ScPd5S (P4/mmm)

The starting structure is a calculated one, made by putting other elements into a structure from the Materials Project or the Crystallography Open Database and relaxing it with the learned potential PET-OMat.

We optimised the atoms and lattice with plane-wave PBEsol, keeping the symmetry. For comparison we relaxed it with the hybrid HSE06 and the hybrid HSE03+SOC.

Computing times, on virtual CPUs of a shared AMD EPYC server
Method | k-points | One run
PBEsol | 9×9×5 | 19 s on 1 CPU
r2SCAN | 9×9×5 | 37 s on 1 CPU
HSE03+SOC | 7×7×4 | 89 s on 12 CPUs
HSE06 | 7×7×4 | 31 s on 4 CPUs
One run is the wall time to compute the 7-atom cell from scratch, at fixed geometry with those k-points, plus any analysis of its bands, orbitals and charges, which differs between methods.

The formation energy's elemental references include the S8 molecule. The resistivity is only the part that phonons cause in a perfect, ordered crystal, by the Boltzmann equation with harmonic phonons and no thermal expansion. In tests, half of 74 compounds measured 1.1 to 2 times r2SCAN's value, or 1.2 to 2.1 times PBEsol's, in part from their defects. A quarter measured more, carbides often several times as much, and a few about a third less than was computed. The mean over directions is the inverse of the mean conductivity, and is near a polycrystal's value. HSE06 tends to make a metal's bands too wide and its moments too large, so a GGA is often nearer to measurement. HSE03+SOC tends to make a metal's bands too wide and its moments too large, so a GGA is often nearer to measurement. HSE03 is the screened hybrid HSE with about the range that was first printed for it, which is shorter than HSE06's.

The crystal is tetragonal (P4/mmm). Its primitive cell in POSCAR format:
ScPd5S
1.0
3.9505 0 0
0 3.9505 0
0 0 6.8359
S Sc Pd
1 1 5
Direct
0.5 0.5 0.5
0 0 0
0.5 0.5 0
0 0.5 0.2894
0 0.5 0.7106
0.5 0 0.2894
0.5 0 0.7106

At 0 K, PBEsol finds no imaginary vibration in a supercell of 126 atoms.

Property | Method and value
Formation energy (eV/atom) | PBEsol gives −0.639, HSE06 gives −0.772
Volume per atom (Å³) | PBEsol gives 15.24, HSE06 gives 15.59, HSE03+SOC gives 15.63
Resistivity from phonons at 300 K (mean over directions), in μΩ cm | PBEsol gives 44.4
Bulk modulus (GPa) | PBEsol gives 167

It has no band gap in PBEsol. It has none in HSE03+SOC or HSE06 either. r2SCAN in a DFT program disagrees on the resistivity from phonons at 300 K (mean over directions), giving 57.5 μΩ cm.